Computed properties of Sr4CuNi3Ge2Si2 (Fmm2)

Sr4CuNi3Ge2Si2 was derived from Sr2Rh2GeSi (P4mm) by replacing Rh by Ni, then replacing 25% of the Ni by Cu in an ordered pattern.

Method
The geometry is from r2SCAN (VASP, 500 eV cutoff) under symmetry constraints. Values from PBEsol (Quantum ESPRESSO), the machine-learned potential MACE-MPA-0 and optPBE-vdW (VASP) follow a separate relaxation.

Computing times, on virtual CPUs of a shared Intel Xeon server
Method | k-points | One run
r2SCAN (VASP) | 5×5×5 | not given
r2SCAN (GPAW) | 5×5×5 | 44 min on 8 CPUs
PBEsol (Quantum ESPRESSO) | 5×5×5 | not given
optPBE-vdW (VASP) | 5×5×5 | not given
MACE-MPA-0 | n/a | under 1 s on 1 CPU
One run is the wall time to compute the 12-atom cell from scratch, at fixed geometry with those k-points, plus any analysis of its bands, orbitals and charges, which differs between methods.

The properties listed below are for a state with no moment on Ni. optPBE-vdW is a nonlocal van der Waals functional whose exchange was fitted to molecular dimers. The density of states is a broadened average over interpolated bands, and can be 20% or more from the value at the Fermi level itself.

Structure
The crystal is orthorhombic (Fmm2). Its primitive cell in extended XYZ format, in Å:
12
Lattice="4.0837 -4.0931 0 4.0837 4.0931 0 -4.0837 0 8.6706" pbc="T T T"
Si 2.042 1.994 7.091
Si 2.042 -1.994 7.091
Ge 0.046 0 4.815
Ge 4.038 0 4.815
Sr 4.101 0 8.559
Sr -0.017 0 8.559
Sr 2.042 2.067 3.422
Sr 2.042 -2.067 3.422
Cu -2.042 0 6.036
Ni 2.042 0 6.024
Ni 0 -2.047 6.029
Ni 0 2.047 6.029

Properties
Property | r2SCAN | PBEsol | MACE-MPA-0 | optPBE-vdW
Formation energy (eV/atom) | −0.469 | −0.467 | −0.426 | n/a
Volume per atom (Å³) | 24.16 | 22.61 | 23.45 | 23.58
Bulk modulus (GPa) | n/a | n/a | 28 | n/a
Density of states within 0.4 eV of E_F (states/eV per atom) | 0.62 | 0.67 | n/a | 0.72

It has no band gap in r2SCAN.

Stability
At 0 K, MACE-MPA-0 finds no imaginary vibration in a supercell of 48 atoms.